Relaxed structures: NiAg2Al5

Biaxial strain was applied to NiAg2Al5 in the (001) plane. Positive strain is tensile. Indices refer to the conventional cell of the ordered crystal (Pmm2). The atoms and the rest of the lattice relaxed, so that the only stress is the imposed one.

NiAg2Al5 (Pmm2), -2.4% biaxial strain in the (001) plane, relaxed in PBEsol (VASP):
{"group": "Pmm2", "cell": {"a": 2.916, "b": 3.698, "c": 11.185}, "sites": [["Ag", "1d", 0.5, 0.5, 0.3776], ["Ag", "1d", 0.5, 0.5, 0.8646], ["Al", "1a", 0, 0, 0.0024], ["Al", "1a", 0, 0, 0.2675], ["Al", "1a", 0, 0, 0.7372], ["Al", "1d", 0.5, 0.5, 0.1294], ["Al", "1d", 0.5, 0.5, 0.6024], ["Ni", "1a", 0, 0, 0.519]]}

NiAg2Al5 (Pmm2), -1.2% biaxial strain in the (001) plane, relaxed in PBEsol (VASP):
{"group": "Pmm2", "cell": {"a": 2.952, "b": 3.743, "c": 10.931}, "sites": [["Ag", "1d", 0.5, 0.5, 0.3752], ["Ag", "1d", 0.5, 0.5, 0.867], ["Al", "1a", 0, 0, 0.0038], ["Al", "1a", 0, 0, 0.2658], ["Al", "1a", 0, 0, 0.7391], ["Al", "1d", 0.5, 0.5, 0.1276], ["Al", "1d", 0.5, 0.5, 0.604], ["Ni", "1a", 0, 0, 0.5176]]}

NiAg2Al5 (Pmm2), +1.2% biaxial strain in the (001) plane, relaxed in PBEsol (VASP):
{"group": "Pmm2", "cell": {"a": 3.024, "b": 3.834, "c": 10.629}, "sites": [["Ag", "1d", 0.5, 0.5, 0.3734], ["Ag", "1d", 0.5, 0.5, 0.8683], ["Al", "1a", 0, 0, 0.0032], ["Al", "1a", 0, 0, 0.2674], ["Al", "1a", 0, 0, 0.7405], ["Al", "1d", 0.5, 0.5, 0.1258], ["Al", "1d", 0.5, 0.5, 0.6066], ["Ni", "1a", 0, 0, 0.5149]]}

NiAg2Al5 (Pmm2), +2.4% biaxial strain in the (001) plane, relaxed in PBEsol (VASP):
{"group": "Pmm2", "cell": {"a": 3.06, "b": 3.88, "c": 10.528}, "sites": [["Ag", "1d", 0.5, 0.5, 0.3725], ["Ag", "1d", 0.5, 0.5, 0.8687], ["Al", "1a", 0, 0, 0.0031], ["Al", "1a", 0, 0, 0.268], ["Al", "1a", 0, 0, 0.7409], ["Al", "1d", 0.5, 0.5, 0.1251], ["Al", "1d", 0.5, 0.5, 0.6076], ["Ni", "1a", 0, 0, 0.5141]]}

NiAg2Al5 (Pmm2), +2.4% biaxial strain in the (001) plane, other dimensions held, relaxed in PBEsol (VASP):
{"group": "Pmm2", "cell": {"a": 3.06, "b": 3.88, "c": 10.752}, "sites": [["Ag", "1d", 0.5, 0.5, 0.3732], ["Ag", "1d", 0.5, 0.5, 0.8675], ["Al", "1a", 0, 0, 0.0032], ["Al", "1a", 0, 0, 0.2686], ["Al", "1a", 0, 0, 0.7402], ["Al", "1d", 0.5, 0.5, 0.1257], ["Al", "1d", 0.5, 0.5, 0.6059], ["Ni", "1a", 0, 0, 0.5158]]}
